Relaxed structures: Tl3AsSe3

Hydrostatic pressure was applied to Tl3AsSe3. The atoms and the lattice relaxed at each pressure.

Tl3AsSe3 (R3m), relaxed in HSE06 (our DFT code):
{"group": "R3m", "cell": {"a": 10.156, "c": 7.259}, "sites": [["As", "3a", 0, 0, 0.5843], ["Se", "9b", 0.0876, 0.5438, 0.1093], ["Tl", "9b", 0.0666, 0.5333, 0.6719]]}

Tl3AsSe3 (R3m), relaxed in LDA (VASP):
{"group": "R3m", "cell": {"a": 9.57, "c": 7.018}, "sites": [["As", "3a", 0, 0, 0.5964], ["Se", "9b", 0.0744, 0.5372, 0.1075], ["Tl", "9b", 0.0819, 0.541, 0.6697]]}

Tl3AsSe3 (R3m), relaxed in OFR2 (VASP):
{"group": "R3m", "cell": {"a": 9.877, "c": 7.09}, "sites": [["As", "3a", 0, 0, 0.5931], ["Se", "9b", 0.0807, 0.5404, 0.1102], ["Tl", "9b", 0.074, 0.537, 0.6681]]}

Tl3AsSe3 (R3m), relaxed in HSE03 (our DFT code):
{"group": "R3m", "cell": {"a": 10.16, "c": 7.261}, "sites": [["As", "3a", 0, 0, 0.5844], ["Se", "9b", 0.0874, 0.5437, 0.1092], ["Tl", "9b", 0.0668, 0.5334, 0.672]]}

Tl3AsSe3 (R3m), at 0.5 GPa, relaxed in HSE06 (our DFT code):
{"group": "R3m", "cell": {"a": 10.047, "c": 7.177}, "sites": [["As", "3a", 0, 0, 0.5883], ["Se", "9b", 0.0858, 0.5429, 0.1106], ["Tl", "9b", 0.0701, 0.535, 0.6693]]}

Tl3AsSe3 (R3m), at 0.5 GPa, relaxed in PBEsol (our DFT code):
{"group": "R3m", "cell": {"a": 9.71, "c": 7.019}, "sites": [["As", "3a", 0, 0, 0.5967], ["Se", "9b", 0.0771, 0.5385, 0.11], ["Tl", "9b", 0.0786, 0.5393, 0.6671]]}

Tl3AsSe3 (R3m), at 0.5 GPa, relaxed in r2SCAN (our DFT code):
{"group": "R3m", "cell": {"a": 9.987, "c": 7.152}, "sites": [["As", "3a", 0, 0, 0.5899], ["Se", "9b", 0.0837, 0.5418, 0.1105], ["Tl", "9b", 0.073, 0.5365, 0.6688]]}

Tl3AsSe3 (R3m), at 0.5 GPa, relaxed in LDA (VASP):
{"group": "R3m", "cell": {"a": 9.52, "c": 6.985}, "sites": [["As", "3a", 0, 0, 0.5978], ["Se", "9b", 0.0735, 0.5367, 0.1075], ["Tl", "9b", 0.0831, 0.5415, 0.6692]]}

Tl3AsSe3 (R3m), at 0.5 GPa, relaxed in OFR2 (VASP):
{"group": "R3m", "cell": {"a": 9.8, "c": 7.054}, "sites": [["As", "3a", 0, 0, 0.5946], ["Se", "9b", 0.0794, 0.5397, 0.1103], ["Tl", "9b", 0.0763, 0.5381, 0.6675]]}

Tl3AsSe3 (R3m), at 0.5 GPa, relaxed in HSE03 (our DFT code):
{"group": "R3m", "cell": {"a": 10.051, "c": 7.182}, "sites": [["As", "3a", 0, 0, 0.5881], ["Se", "9b", 0.0855, 0.5427, 0.1105], ["Tl", "9b", 0.0703, 0.5351, 0.6695]]}

Tl3AsSe3 (R3m), at 1 GPa, relaxed in HSE06 (our DFT code):
{"group": "R3m", "cell": {"a": 9.955, "c": 7.129}, "sites": [["As", "3a", 0, 0, 0.5903], ["Se", "9b", 0.0841, 0.542, 0.1111], ["Tl", "9b", 0.0729, 0.5364, 0.6681]]}

Tl3AsSe3 (R3m), at 1 GPa, relaxed in PBEsol (our DFT code):
{"group": "R3m", "cell": {"a": 9.646, "c": 6.987}, "sites": [["As", "3a", 0, 0, 0.598], ["Se", "9b", 0.0759, 0.538, 0.1099], ["Tl", "9b", 0.0804, 0.5402, 0.6667]]}

Tl3AsSe3 (R3m), at 1 GPa, relaxed in LDA (VASP):
{"group": "R3m", "cell": {"a": 9.478, "c": 6.953}, "sites": [["As", "3a", 0, 0, 0.5991], ["Se", "9b", 0.0727, 0.5363, 0.1076], ["Tl", "9b", 0.0838, 0.5419, 0.6687]]}

Tl3AsSe3 (R3m), at 1 GPa, relaxed in OFR2 (VASP):
{"group": "R3m", "cell": {"a": 9.733, "c": 7.021}, "sites": [["As", "3a", 0, 0, 0.596], ["Se", "9b", 0.0782, 0.5391, 0.1103], ["Tl", "9b", 0.0781, 0.5391, 0.667]]}

Tl3AsSe3 (R3m), at 1 GPa, relaxed in HSE03 (our DFT code):
{"group": "R3m", "cell": {"a": 9.96, "c": 7.13}, "sites": [["As", "3a", 0, 0, 0.5905], ["Se", "9b", 0.0839, 0.5419, 0.111], ["Tl", "9b", 0.073, 0.5365, 0.6681]]}

Tl3AsSe3 (R3m), at 1.5 GPa, relaxed in HSE06 (our DFT code):
{"group": "R3m", "cell": {"a": 9.879, "c": 7.086}, "sites": [["As", "3a", 0, 0, 0.5921], ["Se", "9b", 0.0827, 0.5414, 0.1114], ["Tl", "9b", 0.075, 0.5375, 0.6672]]}

Tl3AsSe3 (R3m), at 1.5 GPa, relaxed in PBEsol (our DFT code):
{"group": "R3m", "cell": {"a": 9.592, "c": 6.96}, "sites": [["As", "3a", 0, 0, 0.599], ["Se", "9b", 0.075, 0.5375, 0.1098], ["Tl", "9b", 0.0816, 0.5408, 0.6665]]}

Tl3AsSe3 (R3m), at 1.5 GPa, relaxed in r2SCAN (our DFT code):
{"group": "R3m", "cell": {"a": 9.846, "c": 7.077}, "sites": [["As", "3a", 0, 0, 0.5928], ["Se", "9b", 0.0812, 0.5406, 0.1109], ["Tl", "9b", 0.077, 0.5385, 0.6674]]}

Tl3AsSe3 (R3m), at 1.5 GPa, relaxed in LDA (VASP):
{"group": "R3m", "cell": {"a": 9.433, "c": 6.926}, "sites": [["As", "3a", 0, 0, 0.6002], ["Se", "9b", 0.072, 0.536, 0.1076], ["Tl", "9b", 0.0848, 0.5424, 0.6683]]}

Tl3AsSe3 (R3m), at 1.5 GPa, relaxed in OFR2 (VASP):
{"group": "R3m", "cell": {"a": 9.673, "c": 6.994}, "sites": [["As", "3a", 0, 0, 0.5971], ["Se", "9b", 0.0772, 0.5386, 0.1102], ["Tl", "9b", 0.0798, 0.5399, 0.6667]]}

Tl3AsSe3 (R3m), at 1.5 GPa, relaxed in HSE03 (our DFT code):
{"group": "R3m", "cell": {"a": 9.883, "c": 7.088}, "sites": [["As", "3a", 0, 0, 0.5923], ["Se", "9b", 0.0825, 0.5413, 0.1113], ["Tl", "9b", 0.0752, 0.5376, 0.6672]]}
